Relaxed structures: Ga2NP

In Ga2NP, every P atom was replaced by As or Sb. Each began in the structure of Ga2NP, and the atoms and the lattice relaxed within its symmetry.

Ga2NP (P3m1), relaxed in SCAN (VASP):
{"group": "P3m1", "cell": {"a": 3.511, "c": 5.831}, "sites": [["Ga", "1a", 0, 0, 0.5371], ["Ga", "1c", "2/3", "1/3", 0.9683], ["N", "1a", 0, 0, 0.8735], ["P", "1c", "2/3", "1/3", 0.3711]]}

Ga2NAs (P3m1), relaxed in SCAN (VASP):
{"group": "P3m1", "cell": {"a": 3.575, "c": 6.024}, "sites": [["As", "1c", "2/3", "1/3", 0.3676], ["Ga", "1a", 0, 0, 0.5495], ["Ga", "1c", "2/3", "1/3", 0.9595], ["N", "1a", 0, 0, 0.8733]]}

Ga2NAs (P3m1), held on the lattice of Ga2NP, relaxed in PBEsol (VASP):
{"group": "P3m1", "cell": {"a": 3.503, "c": 5.841}, "sites": [["As", "1c", "2/3", "1/3", 0.3644], ["Ga", "1a", 0, 0, 0.5506], ["Ga", "1c", "2/3", "1/3", 0.9564], ["N", "1a", 0, 0, 0.8786]]}

Ga2NAs (P3m1), held on the lattice of Ga2NP, relaxed in SCAN (VASP):
{"group": "P3m1", "cell": {"a": 3.511, "c": 5.83}, "sites": [["As", "1c", "2/3", "1/3", 0.366], ["Ga", "1a", 0, 0, 0.5482], ["Ga", "1c", "2/3", "1/3", 0.9581], ["N", "1a", 0, 0, 0.8777]]}
